Relaxed structures: CsRbLa2O4

Films of CsRbLa2O4 with (11-20) faces were cut to different thicknesses. Each has the bulk's composition, and bare surfaces. The in-plane lattice was held at the bulk's, and all atoms relaxed.

The (11-20) surface of CsRbLa2O4 (P-6m2), 3.7 Å film, relaxed in HSE06:
16
Lattice="13.4482 0 0 0 6.4844 0 0 0 14.8606" pbc="T T F"
Cs 0 2.6 6.07
Rb 6.724 1.729 6.358
La 3.375 5.399 6.741
La 10.073 5.399 6.741
O 2.068 0.855 6.916
O 11.38 0.855 6.916
O 4.699 3.469 6.952
O 8.75 3.469 6.952
O 4.699 0.227 7.909
O 8.75 0.227 7.909
O 2.068 4.098 7.945
O 11.38 4.098 7.945
La 3.375 2.157 8.119
La 10.073 2.157 8.119
Rb 6.724 4.971 8.503
Cs 0 5.842 8.791

The (11-20) surface of CsRbLa2O4 (P-6m2), 3.7 Å film, relaxed in PBEsol:
16
Lattice="13.2629 0 0 0 6.4458 0 0 0 14.8606" pbc="T T F"
Cs 0 2.606 6.104
Rb 6.631 1.715 6.372
La 3.323 5.364 6.701
La 9.94 5.364 6.701
O 2.013 0.83 6.968
O 11.25 0.83 6.968
O 4.645 3.463 6.999
O 8.618 3.463 6.999
O 4.645 0.24 7.861
O 8.618 0.24 7.861
O 2.013 4.053 7.893
O 11.25 4.053 7.893
La 3.323 2.141 8.159
La 9.94 2.141 8.159
Rb 6.631 4.938 8.489
Cs 0 5.829 8.757

The (11-20) surface of CsRbLa2O4 (P-6m2), 3.7 Å film, relaxed in r2SCAN:
16
Lattice="13.4264 0 0 0 6.4968 0 0 0 14.8606" pbc="T T F"
Cs 0 2.653 6.087
Rb 6.713 1.706 6.366
La 3.369 5.406 6.715
La 10.058 5.406 6.715
O 2.053 0.849 6.939
O 11.374 0.849 6.939
O 4.701 3.476 6.975
O 8.725 3.476 6.975
O 4.701 0.228 7.886
O 8.725 0.228 7.886
O 2.053 4.098 7.922
O 11.374 4.098 7.922
La 3.369 2.157 8.146
La 10.058 2.157 8.146
Rb 6.713 4.955 8.495
Cs 0 5.902 8.773

The (11-20) surface of CsRbLa2O4 (P-6m2), 3.7 Å film, relaxed in r2SCAN+D4:
16
Lattice="13.3808 0 0 0 6.4835 0 0 0 14.8606" pbc="T T F"
Cs 0 2.656 6.079
Rb 6.69 1.696 6.358
La 3.356 5.394 6.709
La 10.025 5.394 6.709
O 2.042 0.85 6.939
O 11.339 0.85 6.939
O 4.687 3.467 6.975
O 8.694 3.467 6.975
O 4.687 0.225 7.885
O 8.694 0.225 7.885
O 2.042 4.091 7.922
O 11.339 4.091 7.922
La 3.356 2.152 8.151
La 10.025 2.152 8.151
Rb 6.69 4.938 8.503
Cs 0 5.898 8.781

The (11-20) surface of CsRbLa2O4 (P-6m2), 5.6 Å film, relaxed in HSE06:
24
Lattice="13.4482 0 0 0 6.4844 0 0 0 16.7211" pbc="T T F"
Cs 0 2.223 5.676
Rb 6.724 2.095 5.855
O 2.236 0.854 6.629
O 11.212 0.854 6.629
La 3.437 5.407 6.639
La 10.011 5.407 6.639
O 4.612 3.473 6.658
O 8.836 3.473 6.658
La 3.414 2.168 8.361
La 10.034 2.168 8.361
O 2.327 4.382 8.361
O 11.121 4.382 8.361
Rb 6.724 4.594 8.361
Cs 0 6.162 8.361
O 4.55 6.435 8.361
O 8.898 6.435 8.361
O 2.236 0.854 10.092
O 11.212 0.854 10.092
O 4.612 3.473 10.064
O 8.836 3.473 10.064
La 3.437 5.407 10.082
La 10.011 5.407 10.082
Rb 6.724 2.095 10.866
Cs 0 2.223 11.045

The (11-20) surface of CsRbLa2O4 (P-6m2), 5.6 Å film, relaxed in PBEsol:
24
Lattice="13.2629 0 0 0 6.4458 0 0 0 16.7211" pbc="T T F"
Cs 0 2.283 5.775
Rb 6.631 2.023 5.923
La 3.384 5.371 6.634
La 9.879 5.371 6.634
O 2.194 0.851 6.657
O 11.069 0.851 6.657
O 4.559 3.451 6.682
O 8.704 3.451 6.682
La 3.369 2.151 8.361
La 9.894 2.151 8.361
O 2.282 4.353 8.361
O 10.981 4.353 8.361
Rb 6.631 4.562 8.361
Cs 0 6.141 8.361
O 4.492 6.39 8.361
O 8.771 6.39 8.361
O 4.559 3.451 10.039
O 8.704 3.451 10.039
O 2.194 0.851 10.064
O 11.069 0.851 10.064
La 3.384 5.371 10.087
La 9.879 5.371 10.087
Rb 6.631 2.023 10.798
Cs 0 2.283 10.946

The (11-20) surface of CsRbLa2O4 (P-6m2), 5.6 Å film, relaxed in r2SCAN:
24
Lattice="13.4264 0 0 0 6.4968 0 0 0 16.7211" pbc="T T F"
Cs 0 2.379 5.829
Rb 6.713 1.98 5.981
O 2.234 0.853 6.64
O 11.193 0.853 6.64
La 3.434 5.413 6.626
La 9.992 5.413 6.626
O 4.613 3.479 6.668
O 8.813 3.479 6.668
La 3.412 2.167 8.361
La 10.014 2.167 8.361
O 2.306 4.38 8.361
O 11.121 4.38 8.361
Rb 6.713 4.587 8.361
Cs 0 6.183 8.361
O 4.567 6.448 8.361
O 8.859 6.448 8.361
O 2.234 0.853 10.081
O 11.193 0.853 10.081
O 4.613 3.479 10.053
O 8.813 3.479 10.053
La 3.434 5.413 10.095
La 9.992 5.413 10.095
Rb 6.713 1.98 10.74
Cs 0 2.379 10.892

The (11-20) surface of CsRbLa2O4 (P-6m2), 5.6 Å film, relaxed in r2SCAN+D4:
24
Lattice="13.3808 0 0 0 6.4835 0 0 0 16.7211" pbc="T T F"
Cs 0 2.388 5.83
Rb 6.69 1.949 6.003
O 2.224 0.853 6.639
O 11.157 0.853 6.639
La 3.426 5.404 6.625
La 9.955 5.404 6.625
O 4.6 3.47 6.669
O 8.78 3.47 6.669
La 3.399 2.164 8.361
La 9.982 2.164 8.361
O 2.296 4.374 8.361
O 11.084 4.374 8.361
Rb 6.69 4.573 8.361
Cs 0 6.177 8.361
O 4.559 6.439 8.361
O 8.822 6.439 8.361
O 2.224 0.853 10.082
O 11.157 0.853 10.082
O 4.6 3.47 10.052
O 8.78 3.47 10.052
La 3.426 5.404 10.096
La 9.955 5.404 10.096
Rb 6.69 1.949 10.718
Cs 0 2.388 10.891

The (11-20) surface of CsRbLa2O4 (P-6m2), 7.4 Å film, relaxed in HSE06:
32
Lattice="13.4482 0 0 0 6.4844 0 0 0 18.5817" pbc="T T F"
Cs 0 2.256 5.612
Rb 6.724 1.975 5.895
O 2.166 0.885 6.687
O 11.282 0.885 6.687
O 4.691 3.443 6.732
O 8.757 3.443 6.732
La 3.457 5.412 6.715
La 9.991 5.412 6.715
La 3.412 2.17 8.191
La 10.036 2.17 8.191
O 4.595 0.026 8.263
O 8.853 0.026 8.263
O 2.303 4.337 8.27
O 11.145 4.337 8.27
Rb 6.724 4.526 8.512
Cs 0 6.248 8.47
Rb 6.724 1.284 10.07
Cs 0 3.006 10.112
O 2.303 1.095 10.312
O 11.145 1.095 10.312
O 4.595 3.268 10.319
O 8.853 3.268 10.319
La 3.412 5.412 10.391
La 10.036 5.412 10.391
O 4.691 0.201 11.85
O 8.757 0.201 11.85
La 3.457 2.169 11.866
La 9.991 2.169 11.866
O 2.166 4.127 11.895
O 11.282 4.127 11.895
Rb 6.724 5.217 12.687
Cs 0 5.498 12.97

The (11-20) surface of CsRbLa2O4 (P-6m2), 7.4 Å film, relaxed in PBEsol:
32
Lattice="13.2629 0 0 0 6.4458 0 0 0 18.5817" pbc="T T F"
Cs 0 2.354 5.777
Rb 6.631 1.897 5.992
O 2.114 0.869 6.749
O 11.149 0.869 6.749
La 3.403 5.376 6.696
La 9.86 5.376 6.696
O 4.641 3.428 6.782
O 8.622 3.428 6.782
La 3.367 2.155 8.233
La 9.896 2.155 8.233
O 4.535 0.016 8.263
O 8.727 0.016 8.263
O 2.258 4.309 8.26
O 11.005 4.309 8.26
Rb 6.631 4.497 8.523
Cs 0 6.214 8.507
Rb 6.631 1.275 10.059
Cs 0 2.991 10.075
O 2.258 1.086 10.322
O 11.005 1.086 10.322
O 4.535 3.239 10.319
O 8.727 3.239 10.319
La 3.367 5.378 10.348
La 9.896 5.378 10.348
O 4.641 0.205 11.8
O 8.622 0.205 11.8
O 2.114 4.092 11.833
O 11.149 4.092 11.833
La 3.403 2.153 11.886
La 9.86 2.153 11.886
Rb 6.631 5.12 12.59
Cs 0 5.577 12.805

The (11-20) surface of CsRbLa2O4 (P-6m2), 7.4 Å film, relaxed in r2SCAN:
32
Lattice="13.4264 0 0 0 6.4968 0 0 0 18.5817" pbc="T T F"
Cs 0 2.459 5.808
Rb 6.713 1.832 6.055
O 2.16 0.884 6.717
O 11.267 0.884 6.717
La 3.456 5.418 6.683
La 9.971 5.418 6.683
O 4.698 3.447 6.765
O 8.728 3.447 6.765
O 4.611 0.024 8.24
O 8.816 0.024 8.24
La 3.411 2.171 8.213
La 10.016 2.171 8.213
O 2.283 4.338 8.242
O 11.144 4.338 8.242
Rb 6.713 4.524 8.52
Cs 0 6.266 8.476
Rb 6.713 1.276 10.062
Cs 0 3.018 10.106
O 2.283 1.09 10.34
O 11.144 1.09 10.34
O 4.611 3.272 10.342
O 8.816 3.272 10.342
La 3.411 5.419 10.369
La 10.016 5.419 10.369
O 4.698 0.198 11.817
O 8.728 0.198 11.817
La 3.456 2.169 11.898
La 9.971 2.169 11.898
O 2.16 4.132 11.864
O 11.267 4.132 11.864
Rb 6.713 5.08 12.527
Cs 0 5.707 12.774

The (11-20) surface of CsRbLa2O4 (P-6m2), 7.4 Å film, relaxed in r2SCAN+D4:
32
Lattice="13.3808 0 0 0 6.4835 0 0 0 18.5817" pbc="T T F"
Cs 0 2.474 5.822
Rb 6.69 1.804 6.077
O 2.149 0.883 6.721
O 11.232 0.883 6.721
La 3.445 5.406 6.68
La 9.936 5.406 6.68
O 4.686 3.438 6.77
O 8.694 3.438 6.77
O 4.6 0.024 8.237
O 8.781 0.024 8.237
La 3.399 2.167 8.217
La 9.982 2.167 8.217
O 2.272 4.331 8.24
O 11.109 4.331 8.24
Rb 6.69 4.512 8.523
Cs 0 6.257 8.48
Rb 6.69 1.27 10.059
Cs 0 3.015 10.102
O 2.272 1.089 10.342
O 11.109 1.089 10.342
O 4.6 3.266 10.345
O 8.781 3.266 10.345
La 3.399 5.408 10.364
La 9.982 5.408 10.364
O 4.686 0.197 11.811
O 8.694 0.197 11.811
La 3.445 2.165 11.902
La 9.936 2.165 11.902
O 2.149 4.125 11.86
O 11.232 4.125 11.86
Rb 6.69 5.046 12.505
Cs 0 5.716 12.76

The (11-20) surface of CsRbLa2O4 (P-6m2), 9.3 Å film, relaxed in HSE06:
40
Lattice="13.4482 0 0 0 6.4844 0 0 0 20.4423" pbc="T T F"
Cs 0 2.247 5.586
Rb 6.724 2.051 5.796
O 2.191 0.862 6.65
O 11.257 0.862 6.65
O 4.672 3.465 6.687
O 8.776 3.465 6.687
La 3.453 5.408 6.677
La 9.996 5.408 6.677
La 3.429 2.168 8.279
La 10.019 2.168 8.279
O 2.289 4.358 8.295
O 11.159 4.358 8.295
Cs 0 6.296 8.334
O 4.603 6.461 8.305
O 8.845 6.461 8.305
Rb 6.724 4.475 8.388
O 2.334 1.067 10.221
O 11.114 1.067 10.221
Rb 6.724 1.23 10.221
Cs 0 3.069 10.221
O 4.559 3.271 10.221
O 8.889 3.271 10.221
La 3.435 5.409 10.221
La 10.014 5.409 10.221
O 2.289 4.358 12.148
O 11.159 4.358 12.148
Rb 6.724 4.475 12.054
Cs 0 6.296 12.109
O 4.603 6.461 12.137
O 8.845 6.461 12.137
La 3.429 2.168 12.164
La 10.019 2.168 12.164
O 2.191 0.862 13.792
O 11.257 0.862 13.792
O 4.672 3.465 13.755
O 8.776 3.465 13.755
La 3.453 5.408 13.766
La 9.996 5.408 13.766
Rb 6.724 2.051 14.647
Cs 0 2.247 14.856

The (11-20) surface of CsRbLa2O4 (P-6m2), 9.3 Å film, relaxed in PBEsol:
40
Lattice="13.2629 0 0 0 6.4458 0 0 0 20.4423" pbc="T T F"
Cs 0 2.316 5.716
Rb 6.631 1.974 5.89
O 2.144 0.853 6.699
O 11.119 0.853 6.699
O 4.619 3.448 6.729
O 8.644 3.448 6.729
La 3.399 5.373 6.675
La 9.864 5.373 6.675
La 3.382 2.152 8.299
La 9.881 2.152 8.299
O 2.244 4.329 8.302
O 11.018 4.329 8.302
O 4.544 6.418 8.314
O 8.719 6.418 8.314
Rb 6.631 4.447 8.413
Cs 0 6.269 8.377
O 2.295 1.063 10.221
O 10.968 1.063 10.221
Rb 6.631 1.208 10.221
Cs 0 3.068 10.221
O 4.503 3.249 10.221
O 8.76 3.249 10.221
La 3.383 5.374 10.221
La 9.879 5.374 10.221
Rb 6.631 4.447 12.029
La 3.382 2.152 12.144
La 9.881 2.152 12.144
O 2.244 4.329 12.141
O 11.018 4.329 12.141
Cs 0 6.269 12.065
O 4.544 6.418 12.128
O 8.719 6.418 12.128
O 2.144 0.853 13.744
O 11.119 0.853 13.744
O 4.619 3.448 13.713
O 8.644 3.448 13.713
La 3.399 5.373 13.768
La 9.864 5.373 13.768
Rb 6.631 1.974 14.552
Cs 0 2.316 14.726

The (11-20) surface of CsRbLa2O4 (P-6m2), 9.3 Å film, relaxed in r2SCAN:
40
Lattice="13.4264 0 0 0 6.4968 0 0 0 20.4423" pbc="T T F"
Cs 0 2.416 5.737
Rb 6.713 1.912 5.95
O 2.191 0.864 6.661
O 11.235 0.864 6.661
O 4.675 3.472 6.705
O 8.751 3.472 6.705
La 3.453 5.417 6.654
La 9.973 5.417 6.654
La 3.426 2.17 8.28
La 10.001 2.17 8.28
O 2.271 4.363 8.284
O 11.155 4.363 8.284
Cs 0 6.319 8.341
O 4.618 6.474 8.297
O 8.809 6.474 8.297
Rb 6.713 4.473 8.406
O 2.326 1.061 10.221
O 11.1 1.061 10.221
Rb 6.713 1.21 10.221
Cs 0 3.09 10.221
O 4.561 3.281 10.221
O 8.865 3.281 10.221
La 3.431 5.417 10.221
La 9.996 5.417 10.221
Rb 6.713 4.473 12.036
Cs 0 6.319 12.101
O 4.618 6.474 12.145
O 8.809 6.474 12.145
La 3.426 2.17 12.162
La 10.001 2.17 12.162
O 2.271 4.363 12.158
O 11.155 4.363 12.158
O 4.675 3.472 13.738
O 8.751 3.472 13.738
O 2.191 0.864 13.781
O 11.235 0.864 13.781
La 3.453 5.417 13.788
La 9.973 5.417 13.788
Rb 6.713 1.912 14.492
Cs 0 2.416 14.706

The (11-20) surface of CsRbLa2O4 (P-6m2), 9.3 Å film, relaxed in r2SCAN+D4:
40
Lattice="13.3808 0 0 0 6.4835 0 0 0 20.4423" pbc="T T F"
Cs 0 2.433 5.756
Rb 6.69 1.884 5.972
O 2.182 0.864 6.664
O 11.199 0.864 6.664
O 4.663 3.463 6.709
O 8.718 3.463 6.709
La 3.442 5.405 6.654
La 9.938 5.405 6.654
La 3.414 2.166 8.283
La 9.966 2.166 8.283
O 2.261 4.354 8.286
O 11.12 4.354 8.286
Cs 0 6.31 8.346
O 4.607 6.461 8.298
O 8.774 6.461 8.298
Rb 6.69 4.46 8.413
O 2.315 1.058 10.221
O 11.065 1.058 10.221
Rb 6.69 1.204 10.221
Cs 0 3.089 10.221
O 4.549 3.274 10.221
O 8.832 3.274 10.221
La 3.42 5.406 10.221
La 9.961 5.406 10.221
Rb 6.69 4.46 12.03
Cs 0 6.31 12.096
O 4.607 6.461 12.144
O 8.774 6.461 12.144
La 3.414 2.166 12.159
La 9.966 2.166 12.159
O 2.261 4.354 12.156
O 11.12 4.354 12.156
O 4.663 3.463 13.733
O 8.718 3.463 13.733
O 2.182 0.864 13.778
O 11.199 0.864 13.778
La 3.442 5.405 13.788
La 9.938 5.405 13.788
Rb 6.69 1.884 14.47
Cs 0 2.433 14.687
